Relaxed structures: ScMnRh2

In ScMnRh2, one Rh atom in 16 was replaced by Co or Au. All runs used one cell of 32 atoms, in which the atoms and the lattice relaxed.

ScMnRh2 (Fm-3m), spin-polarized, relaxed in r2SCAN:
{"group": "Fm-3m", "cell": {"a": 6.245}, "sites": [["Mn", "4b", 0, 0, 0.5], ["Rh", "8c", 0.25, 0.25, 0.25], ["Sc", "4a", 0, 0, 0]]}

ScMnRh2 (Fm-3m), spin-polarized, relaxed in HSE06:
{"group": "Fm-3m", "cell": {"a": 6.274}, "sites": [["Mn", "4b", 0, 0, 0.5], ["Rh", "8c", 0.25, 0.25, 0.25], ["Sc", "4a", 0, 0, 0]]}

Co substituting for Rh in ScMnRh2 (Fm-3m), 1 in 16, spin-polarized, relaxed in r2SCAN:
{"group": "F-43m", "cell": {"a": 12.465}, "sites": [["Co", "4a", 0, 0, 0], ["Mn", "16e", 0.1226, 0.1226, 0.8774], ["Mn", "16e", 0.1248, 0.1248, 0.3752], ["Rh", "4b", 0, 0, 0.5], ["Rh", "4c", 0.25, 0.25, 0.25], ["Rh", "4d", 0.25, 0.25, 0.75], ["Rh", "24f", 0, 0, 0.2497], ["Rh", "24g", 0.0004, 0.25, 0.75], ["Sc", "16e", 0.1243, 0.1243, 0.1243], ["Sc", "16e", 0.1254, 0.1254, 0.6254]]}

Co substituting for Rh in ScMnRh2 (Fm-3m), 1 in 16, spin-polarized, relaxed in PBEsol:
{"group": "F-43m", "cell": {"a": 12.319}, "sites": [["Co", "4a", 0, 0, 0], ["Mn", "16e", 0.1225, 0.1225, 0.8775], ["Mn", "16e", 0.1251, 0.1251, 0.3749], ["Rh", "4b", 0, 0, 0.5], ["Rh", "4c", 0.25, 0.25, 0.25], ["Rh", "4d", 0.25, 0.25, 0.75], ["Rh", "24f", 0, 0, 0.2498], ["Rh", "24g", 0.0002, 0.25, 0.75], ["Sc", "16e", 0.1239, 0.1239, 0.1239], ["Sc", "16e", 0.1255, 0.1255, 0.6255]]}

Co substituting for Rh in ScMnRh2 (Fm-3m), 1 in 16, spin-polarized, relaxed in HSE06:
{"group": "F-43m", "cell": {"a": 12.551}, "sites": [["Co", "4a", 0, 0, 0], ["Mn", "16e", 0.1244, 0.1244, 0.8756], ["Mn", "16e", 0.1253, 0.1253, 0.3747], ["Rh", "4b", 0, 0, 0.5], ["Rh", "4c", 0.25, 0.25, 0.25], ["Rh", "4d", 0.25, 0.25, 0.75], ["Rh", "24f", 0, 0, 0.2494], ["Rh", "24g", 0.0005, 0.25, 0.75], ["Sc", "16e", 0.1254, 0.1254, 0.6254], ["Sc", "16e", 0.1261, 0.1261, 0.1261]]}

Au substituting for Rh in ScMnRh2 (Fm-3m), 1 in 16, spin-polarized, relaxed in r2SCAN:
{"group": "F-43m", "cell": {"a": 12.538}, "sites": [["Au", "4a", 0, 0, 0], ["Mn", "16e", 0.1246, 0.1246, 0.3754], ["Mn", "16e", 0.1272, 0.1272, 0.8728], ["Rh", "4b", 0, 0, 0.5], ["Rh", "4c", 0.25, 0.25, 0.25], ["Rh", "4d", 0.25, 0.25, 0.75], ["Rh", "24f", 0, 0, 0.2494], ["Rh", "24g", 0.0003, 0.25, 0.75], ["Sc", "16e", 0.1246, 0.1246, 0.6246], ["Sc", "16e", 0.1283, 0.1283, 0.1283]]}

Au substituting for Rh in ScMnRh2 (Fm-3m), 1 in 16, spin-polarized, relaxed in PBEsol:
{"group": "F-43m", "cell": {"a": 12.403}, "sites": [["Au", "4a", 0, 0, 0], ["Mn", "16e", 0.1247, 0.1247, 0.3753], ["Mn", "16e", 0.1272, 0.1272, 0.8728], ["Rh", "4b", 0, 0, 0.5], ["Rh", "4c", 0.25, 0.25, 0.25], ["Rh", "4d", 0.25, 0.25, 0.75], ["Rh", "24f", 0, 0, 0.2495], ["Rh", "24g", 0.0004, 0.25, 0.75], ["Sc", "16e", 0.1245, 0.1245, 0.6245], ["Sc", "16e", 0.128, 0.128, 0.128]]}

Au substituting for Rh in ScMnRh2 (Fm-3m), 1 in 16, spin-polarized, relaxed in HSE06:
{"group": "F-43m", "cell": {"a": 12.587}, "sites": [["Au", "4a", 0, 0, 0], ["Mn", "16e", 0.1245, 0.1245, 0.3755], ["Mn", "16e", 0.1273, 0.1273, 0.8727], ["Rh", "4b", 0, 0, 0.5], ["Rh", "4c", 0.25, 0.25, 0.25], ["Rh", "4d", 0.25, 0.25, 0.75], ["Rh", "24f", 0, 0, 0.2491], ["Rh", "24g", 0, 0.25, 0.75], ["Sc", "16e", 0.1247, 0.1247, 0.6247], ["Sc", "16e", 0.1287, 0.1287, 0.1287]]}
